Relaxed structures: Zn3P2

In Zn3P2, every Zn atom was replaced by Cu, Cd or Hg. Each began in the structure of Zn3P2, and the atoms and the lattice relaxed within its symmetry.

Zn3P2 (P42/nmc), relaxed in PBEsol (Quantum ESPRESSO):
{"group": "P4_2/nmc", "origin": 2, "cell": {"a": 7.969, "c": 11.223}, "sites": [["P", "4c", 0.25, 0.75, 0.5014], ["P", "4d", 0.25, 0.25, 0.0041], ["P", "8f", 0.0021, 0.5021, 0.25], ["Zn", "8g", 0.0023, 0.75, 0.3941], ["Zn", "8g", 0.0291, 0.25, 0.8655], ["Zn", "8g", 0.0292, 0.75, 0.8602]]}

Cd3P2 (P42/nmc), relaxed in PBEsol (Quantum ESPRESSO):
{"group": "P4_2/nmc", "origin": 2, "cell": {"a": 8.718, "c": 12.234}, "sites": [["Cd", "8g", 0.0064, 0.75, 0.3983], ["Cd", "8g", 0.0335, 0.75, 0.8523], ["Cd", "8g", 0.0366, 0.25, 0.8682], ["P", "4c", 0.25, 0.75, 0.507], ["P", "4d", 0.25, 0.25, 0.0088], ["P", "8f", 0.007, 0.507, 0.25]]}
